Relaxed structures: LiTaO3

In LiTaO3, a fraction x of the Ta atoms was replaced by Nb. Every composition used one cell of 20 atoms with 4 of these sites, and the atoms and the lattice relaxed.

Li4Ta3NbO12 (R3), relaxed in PBE (VASP):
{"group": "R3", "cell": {"a": 5.191, "c": 27.883}, "sites": [["Li", "3a", 0, 0, 0.1078], ["Li", "3a", 0, 0, 0.36], ["Li", "3a", 0, 0, 0.6087], ["Li", "3a", 0, 0, 0.8584], ["Nb", "3a", 0, 0, 0.9995], ["O", "9b", 0.0482, 0.3428, 0.7157], ["O", "9b", 0.0488, 0.7057, 0.4658], ["O", "9b", 0.049, 0.3433, 0.2159], ["O", "9b", 0.0492, 0.7074, 0.9657], ["Ta", "3a", 0, 0, 0.2499], ["Ta", "3a", 0, 0, 0.4999], ["Ta", "3a", 0, 0, 0.7499]]}

Li4TaNb3O12 (R3), relaxed in PBE (VASP):
{"group": "R3", "cell": {"a": 5.187, "c": 27.958}, "sites": [["Li", "3a", 0, 0, 0.1063], ["Li", "3a", 0, 0, 0.3581], ["Li", "3a", 0, 0, 0.6083], ["Li", "3a", 0, 0, 0.859], ["Nb", "3a", 0, 0, 0.2486], ["Nb", "3a", 0, 0, 0.4987], ["Nb", "3a", 0, 0, 0.9986], ["O", "9b", 0.0475, 0.7057, 0.9663], ["O", "9b", 0.0475, 0.3435, 0.7165], ["O", "9b", 0.0478, 0.3421, 0.2164], ["O", "9b", 0.0488, 0.7063, 0.4664], ["Ta", "3a", 0, 0, 0.7491]]}
